Relaxed structures: SrGeP2O8

In SrGeP2O8, one P atom in 8 was replaced by Si, As or Sb. All runs used one cell of 48 atoms, in which the atoms and the lattice relaxed.

SrGeP2O8 (C2/c), relaxed in HSE06:
{"group": "C2/c", "cell": {"a": 16.42, "b": 5.064, "c": 7.962, "beta": 115.9}, "sites": [["Ge", "4d", 0.25, 0.25, 0.5], ["O", "8f", 0.0531, 0.276, 0.6084], ["O", "8f", 0.1508, 0.0249, 0.3626], ["O", "8f", 0.1664, 0.469, 0.9024], ["O", "8f", 0.2232, 0.2329, 0.699], ["P", "8f", 0.1476, 0.2399, 0.7602], ["Sr", "4e", 0, 0.3098, 0.25]]}

SrGeP2O8 (C2/c), relaxed in PBEsol:
{"group": "C2/c", "cell": {"a": 16.264, "b": 5.084, "c": 7.914, "beta": 115.72}, "sites": [["Ge", "4d", 0.25, 0.25, 0.5], ["O", "8f", 0.0516, 0.2775, 0.6064], ["O", "8f", 0.1483, 0.0266, 0.3638], ["O", "8f", 0.1648, 0.4684, 0.9063], ["O", "8f", 0.2259, 0.2313, 0.7057], ["P", "8f", 0.1469, 0.2395, 0.7616], ["Sr", "4e", 0, 0.3136, 0.25]]}

SrGeP2O8 (C2/c), relaxed in r2SCAN:
{"group": "C2/c", "cell": {"a": 16.243, "b": 5.076, "c": 7.899, "beta": 115.3}, "sites": [["Ge", "4d", 0.25, 0.25, 0.5], ["O", "8f", 0.0524, 0.2735, 0.6097], ["O", "8f", 0.1505, 0.0221, 0.3681], ["O", "8f", 0.1646, 0.4721, 0.9042], ["O", "8f", 0.2251, 0.2343, 0.7043], ["P", "8f", 0.1473, 0.241, 0.763], ["Sr", "4e", 0, 0.3027, 0.25]]}

SrGeP2O8 (C2/c), relaxed in r2SCAN+D3(BJ):
{"group": "C2/c", "cell": {"a": 16.093, "b": 5.073, "c": 7.84, "beta": 114.98}, "sites": [["Ge", "4d", 0.25, 0.25, 0.5], ["O", "8f", 0.0516, 0.2714, 0.6101], ["O", "8f", 0.1503, 0.0202, 0.3716], ["O", "8f", 0.1633, 0.4743, 0.9048], ["O", "8f", 0.2261, 0.2354, 0.7072], ["P", "8f", 0.1468, 0.2417, 0.7645], ["Sr", "4e", 0, 0.2983, 0.25]]}

Si substituting for P in SrGeP2O8 (C2/c), 1 in 8, spin-polarized, relaxed in HSE06:
48
Lattice="8.1872 -2.5512 -0.1062 4.717 2.5516 7.1034 -3.4718 -5.1065 7.2115" pbc="T T T"
O 2.938 -1.181 1.367
P 1.5 -1.216 1.846
O 1.207 0.118 2.59
O 5.96 -3.886 2.747
O 1.322 -2.396 2.845
Ge 2.359 -3.816 3.547
Ge 2.367 1.267 3.564
O 6.893 -1.253 4.186
O 3.422 -0.168 4.262
O 3.51 -2.672 4.531
O 9.524 -1.361 4.886
O 1.229 -3.901 4.977
Sr 5.578 -4.161 5.328
P 3.224 -1.329 5.279
P -0.217 -3.862 5.434
Si 8.046 -1.361 5.414
Sr 5.498 1.075 5.385
O 1.783 -1.374 5.761
O 7.643 -2.75 6.118
O 4.256 -6.267 6.311
O 7.703 -0.042 6.273
O 4.263 -1.153 6.355
O -0.392 -2.737 6.486
Ge 0.615 -1.305 7.179
O 9.835 -2.411 7.788
O 1.64 -4.963 7.855
O 5.209 -3.967 7.861
O 5.159 1.178 7.886
O 9.922 0.105 7.972
O 1.774 -2.458 8.173
O 7.689 -3.77 8.526
Sr 3.882 -6.088 8.782
P 9.644 -1.21 8.762
P 1.468 -3.811 8.892
Sr 3.847 -0.964 8.904
P 6.231 -3.787 8.954
O 8.192 -1.178 9.21
O 0.016 -3.773 9.338
O 5.931 -2.439 9.682
O 6.026 -4.96 9.955
O 2.496 -4.023 9.976
O 8.113 -2.682 11.351
O 3.471 -1.101 11.459
O 8.244 -5.184 11.582
P 7.921 -3.866 12.34
O 6.484 -3.889 12.816
O 4.181 -2.649 13.26
Ge 5.301 -3.822 14.228

Si substituting for P in SrGeP2O8 (C2/c), 1 in 8, spin-polarized, relaxed in PBEsol:
48
Lattice="8.1386 -2.5627 -0.0591 4.7256 2.5501 7.0832 -3.4058 -5.115 7.1472" pbc="T T T"
O 5.243 -2.451 0.892
O 2.978 -1.181 1.453
P 1.501 -1.231 1.855
O 1.179 0.111 2.601
O 5.959 -3.939 2.763
O 1.298 -2.419 2.863
Ge 2.373 -3.839 3.546
Ge 2.375 1.272 3.565
O 6.822 -1.18 4.205
O 3.466 -0.171 4.209
O 3.553 -2.688 4.497
O 1.279 -3.919 5.022
O 9.494 -1.383 4.96
P 3.234 -1.335 5.234
Sr 5.586 -4.136 5.318
Sr 5.568 0.943 5.3
P -0.203 -3.881 5.415
Si 7.938 -1.353 5.362
O 1.755 -1.371 5.636
O 7.588 -2.744 6.162
O 4.263 -6.247 6.342
O 4.247 -1.163 6.348
O 7.687 -0.07 6.359
O -0.413 -2.728 6.45
Ge 8.778 -3.848 7.051
O 1.724 -4.982 7.8
O 5.207 -3.967 7.845
O 9.871 -2.436 7.755
O 5.198 1.138 7.838
O 1.835 -2.45 8.049
O 7.714 -3.777 8.562
P 9.656 -1.235 8.74
P 1.52 -3.793 8.804
Sr 3.872 -6.099 8.88
P 6.231 -3.801 8.95
Sr 3.88 -0.984 8.863
O 8.18 -1.197 9.145
O 0.047 -3.758 9.222
O 5.912 -2.449 9.691
O 2.556 -3.949 9.902
O 6.019 -4.983 9.955
O 8.176 -2.704 11.301
O 3.512 -1.134 11.386
O 8.316 -5.221 11.564
P 7.973 -3.887 12.316
O 6.494 -3.92 12.716
O 4.195 -2.674 13.235
Ge 5.367 -3.849 14.18

Si substituting for P in SrGeP2O8 (C2/c), 1 in 8, spin-polarized, relaxed in r2SCAN:
48
Lattice="8.1122 -2.5588 -0.0508 4.7195 2.5518 7.1025 -3.3905 -5.1168 7.1589" pbc="T T T"
O 2.944 -1.199 1.422
P 1.488 -1.23 1.868
O 1.194 0.098 2.628
O 5.941 -3.877 2.761
O 1.298 -2.423 2.857
Ge 2.363 -3.829 3.551
Ge 2.368 1.268 3.57
O 6.841 -1.248 4.235
O 3.453 -0.158 4.243
O 3.529 -2.667 4.491
O 1.265 -3.903 5.008
O 9.484 -1.365 4.974
P 3.24 -1.329 5.249
Sr 5.559 -4.117 5.346
P -0.196 -3.865 5.43
Si 7.974 -1.356 5.433
Sr 5.496 1.078 5.373
O 1.783 -1.369 5.697
O 7.594 -2.727 6.204
O 4.265 -6.286 6.312
O 4.27 -1.175 6.342
O 7.65 -0.039 6.323
O -0.389 -2.717 6.461
Ge 0.658 -1.306 7.148
O 1.718 -4.994 7.825
O 9.84 -2.447 7.813
O 5.195 -3.963 7.881
O 5.161 1.177 7.891
O 9.91 0.081 7.955
O 1.831 -2.479 8.093
O 7.686 -3.791 8.577
Sr 3.896 -6.155 8.819
P 1.526 -3.821 8.838
P 9.63 -1.226 8.763
Sr 3.881 -1.022 8.886
P 6.216 -3.808 8.982
O 8.166 -1.199 9.182
O 0.062 -3.788 9.257
O 5.919 -2.464 9.727
O 2.552 -3.993 9.935
O 6.006 -4.993 9.971
O 8.152 -2.679 11.341
O 3.501 -1.129 11.439
O 8.271 -5.187 11.547
P 7.949 -3.874 12.322
O 6.492 -3.893 12.758
O 4.208 -2.645 13.278
Ge 5.356 -3.831 14.202

Si substituting for P in SrGeP2O8 (C2/c), 1 in 8, spin-polarized, relaxed in r2SCAN+D3(BJ):
48
Lattice="8.0413 -2.5559 -0.0332 4.6941 2.5506 7.0797 -3.3456 -5.1118 7.1174" pbc="T T T"
O 2.926 -1.203 1.441
P 1.467 -1.232 1.874
O 1.175 0.089 2.643
O 5.906 -3.863 2.761
O 1.273 -2.429 2.853
Ge 2.35 -3.825 3.539
Ge 2.355 1.267 3.558
O 6.784 -1.254 4.229
O 3.454 -0.148 4.223
O 3.523 -2.656 4.457
O 1.272 -3.894 5.008
O 9.424 -1.356 4.994
P 3.236 -1.323 5.221
Sr 5.522 -4.095 5.333
P -0.193 -3.859 5.414
Si 7.909 -1.348 5.434
Sr 5.458 1.103 5.362
O 1.776 -1.362 5.657
O -0.507 -5.183 6.169
O 7.528 -2.716 6.207
O 4.256 -6.293 6.283
O 4.261 -1.179 6.318
O 7.579 -0.03 6.314
O -0.392 -2.704 6.434
Ge 0.668 -1.303 7.116
O 1.739 -4.998 7.785
O 9.791 -2.452 7.796
O 5.149 -3.949 7.86
O 9.855 0.075 7.918
O 5.119 1.186 7.871
O 1.846 -2.483 8.04
O 7.64 -3.79 8.57
P 9.576 -1.225 8.734
Sr 3.882 -6.169 8.785
P 1.541 -3.821 8.79
Sr 3.867 -1.039 8.852
P 6.167 -3.806 8.964
O 8.108 -1.2 9.138
O 0.073 -3.789 9.191
O 5.874 -2.469 9.718
O 5.953 -4.998 9.942
O 2.56 -3.985 9.893
O 8.125 -2.665 11.299
O 3.484 -1.137 11.395
O 8.237 -5.17 11.479
P 7.917 -3.867 12.267
O 6.459 -3.884 12.692
Ge 5.34 -3.827 14.146
